Computed properties of CrVAs2Cl2 (P-6m2)

CrVAs2Cl2 was derived from CrTaAs2Cl2 (P-6m2; itself made from NbSe2 by substitution) by replacing Ta by V.

How was it computed?
The geometry is from rev-vdW-DF2 (VASP, 500 eV cutoff) under symmetry constraints. Single-point runs followed with LDA (GPAW).

Computing times, on virtual CPUs of a shared server
Method | k-points | One run
rev-vdW-DF2 (VASP) | 12×12×1 | not given
LDA (GPAW) | 12×12×1 | 17 min on 4 CPUs
One run is the wall time to compute the 12-atom cell from scratch, at fixed geometry with those k-points, plus any analysis of its bands, orbitals and charges, which differs between methods.

The density of states is a broadened average over interpolated bands, and can be 20% or more from the value at the Fermi level itself. The spins were started parallel, and another order may lie lower.

What does the calculation predict?
Method | Formation energy (eV/atom) | Spin moment per atom (μB) | Volume per atom (Å³) | Density of states within 0.4 eV of E_F (states/eV per atom)
rev-vdW-DF2 | −0.445 | 0.07 | 17.89 | 0.55
LDA | n/a | 0.07 | n/a | 0.61

It has no band gap in rev-vdW-DF2, and the states at the Fermi level are mainly V d.

Where are the atoms?
The crystal is hexagonal, P-6m2 (No. 187), with a = 3.064 Å, c = 26.411 Å. Its sites are Cl 2i (2/3, 1/3, 0.1951), 2g (0, 0, 0.4392); Cr 2g (0, 0, 0.2512); As 2h (1/3, 2/3, 0.0716), 2i (2/3, 1/3, 0.3164); V 1a (0, 0, 0), 1d (1/3, 2/3, 1/2).